Relaxed structures: CdCoF4

Films of CdCoF4 with (010) faces were cut to different thicknesses. Each has the bulk's composition, and bare surfaces. Indices refer to the conventional cell of the ordered crystal (Cmmm). On the tetragonal axes of the simpler crystal in which Cd and Co aren't told apart, (010) is of the type {110}. The in-plane lattice was held at the bulk's, and all atoms relaxed.

The (010) surface of CdCoF4 (Cmmm), 3.5 Å film, spin-polarized, relaxed in PBEsol (VASP):
6
Lattice="3.3177 0 0 0 6.9265 0 0 0 15.5006" pbc="T T F"
F 0 0 6.563
Co 1.659 0 7.75
F 1.659 2.063 7.75
Cd 0 3.463 7.75
F 1.659 4.863 7.75
F 0 0 8.937

The (010) surface of CdCoF4 (Cmmm), 6.9 Å film, spin-polarized, relaxed in PBEsol (VASP):
12
Lattice="3.3177 0 0 0 6.9265 0 0 0 18.9683" pbc="T T F"
F 0 0 6.335
Co 1.659 0 7.399
F 1.659 2.05 7.616
F 1.659 4.877 7.616
Cd 0 3.463 8
F 0 0 8.801
F 0 3.463 10.167
Cd 0 0 10.969
F 1.659 1.413 11.353
F 1.659 5.513 11.353
Co 1.659 3.463 11.569
F 0 3.463 12.634

The (010) surface of CdCoF4 (Cmmm), 13.9 Å film, spin-polarized, relaxed in PBEsol (VASP):
24
Lattice="3.3177 0 0 0 6.9265 0 0 0 25.9036" pbc="T T F"
F 0 0 6.401
Co 1.659 0 7.477
F 1.659 2.053 7.581
F 1.659 4.873 7.581
Cd 0 3.463 7.906
F 0 0 8.862
F 0 3.463 10.087
Cd 0 0 11.063
F 1.659 1.493 11.197
F 1.659 5.434 11.197
Co 1.659 3.463 11.369
F 0 3.463 12.587
F 0 0 13.317
Co 1.659 0 14.534
F 1.659 1.971 14.707
F 1.659 4.956 14.707
Cd 0 3.463 14.84
F 0 0 15.816
F 0 3.463 17.042
Cd 0 0 17.998
F 1.659 1.41 18.323
F 1.659 5.516 18.323
Co 1.659 3.463 18.427
F 0 3.463 19.503
